Hf3ZrTe5Se3 (Cm)

Hf3ZrTe5Se3 was built from Hf3ZrS5Se3 (Cm; itself made from HfS2 by substitution) by replacing S by Te.

Method
Our DFT code relaxed the cell in r2SCAN+D3(BJ), with our DFT code's soft PAW datasets, plane waves to 500 eV, Gaussian smearing of 0.1 eV. A copy was also relaxed with PBE+D3(BJ) (our DFT code).

Computing times, on virtual CPUs of a shared Intel Xeon (Granite Rapids) server
Method | k-points | One run
r2SCAN+D3(BJ) (our DFT code) | 8×5×8 | 3.3 min on 12 CPUs
r2SCAN+D3(BJ) (VASP) | 8×5×8 | not given
PBE+D3(BJ) (our DFT code) | 8×5×8 | 6 min on 4 CPUs
One run is the wall time to compute the 12-atom cell from scratch, at fixed geometry with those k-points, plus any analysis of its bands, orbitals and charges, which differs between methods.

The density of states is a broadened average over interpolated bands, and can be 20% or more from the value at the Fermi level itself.

Structure
{"space_group": "Cm (No. 8)", "abc_angstrom": [27.421, 3.891, 6.726], "angles": [90, 103.58, 90], "sites": [["Te", "2a", 0.8143, 0, 0.4886], ["Te", "2a", 0.4332, 0, 0.7605], ["Te", "2a", 0.3161, 0, 0.9882], ["Te", "2a", 0.5681, 0, 0.2205], ["Te", "2a", 0.181, 0, 0.5309], ["Se", "2a", 0.9451, 0, 0.2707], ["Se", "2a", 0.0562, 0, 0.7126], ["Se", "2a", 0.6908, 0, 0.0319], ["Zr", "2a", 0.2459, 0, 0.2501], ["Hf", "2a", 0.0004, 0, 0.9914], ["Hf", "2a", 0.5008, 0, 0.4915], ["Hf", "2a", 0.748, 0, 0.7631]]}

Properties
Property | Method and value
Formation energy (eV/atom) | r2SCAN+D3(BJ) gives −1.200, PBE+D3(BJ) gives −1.007
Volume per atom (Å³) | r2SCAN+D3(BJ) gives 29.07, PBE+D3(BJ) gives 27.30
Density of states within 0.4 eV of E_F (states/eV per atom) | r2SCAN+D3(BJ) gives 0.14, PBE+D3(BJ) gives 0.25

It has no band gap in r2SCAN+D3(BJ), and the states at the Fermi level are mainly Te p, Hf d and Zr d.